Relaxed structures: NaCl

Hydrostatic pressure was applied to NaCl. The atoms and the lattice relaxed at each pressure.

NaCl (Fm-3m), at 1 GPa, relaxed in r2SCAN (VASP):
{"group": "Fm-3m", "cell": {"a": 5.525}, "sites": [["Cl", "4b", 0, 0, 0.5], ["Na", "4a", 0, 0, 0]]}

NaCl (Fm-3m), at 1 GPa, relaxed in PBE (Quantum ESPRESSO):
{"group": "Fm-3m", "cell": {"a": 5.631}, "sites": [["Cl", "4b", 0, 0, 0.5], ["Na", "4a", 0, 0, 0]]}

NaCl (Fm-3m), at 2 GPa, relaxed in r2SCAN (VASP):
{"group": "Fm-3m", "cell": {"a": 5.47}, "sites": [["Cl", "4b", 0, 0, 0.5], ["Na", "4a", 0, 0, 0]]}

NaCl (Fm-3m), at 2 GPa, relaxed in PBE (Quantum ESPRESSO):
{"group": "Fm-3m", "cell": {"a": 5.569}, "sites": [["Cl", "4b", 0, 0, 0.5], ["Na", "4a", 0, 0, 0]]}

NaCl (Fm-3m), at 3 GPa, relaxed in r2SCAN (VASP):
{"group": "Fm-3m", "cell": {"a": 5.425}, "sites": [["Cl", "4b", 0, 0, 0.5], ["Na", "4a", 0, 0, 0]]}

NaCl (Fm-3m), at 3 GPa, relaxed in PBE (Quantum ESPRESSO):
{"group": "Fm-3m", "cell": {"a": 5.516}, "sites": [["Cl", "4b", 0, 0, 0.5], ["Na", "4a", 0, 0, 0]]}

NaCl (Fm-3m), at 4 GPa, relaxed in r2SCAN (VASP):
{"group": "Fm-3m", "cell": {"a": 5.384}, "sites": [["Cl", "4b", 0, 0, 0.5], ["Na", "4a", 0, 0, 0]]}

NaCl (Fm-3m), at 4 GPa, relaxed in PBE (Quantum ESPRESSO):
{"group": "Fm-3m", "cell": {"a": 5.469}, "sites": [["Cl", "4b", 0, 0, 0.5], ["Na", "4a", 0, 0, 0]]}
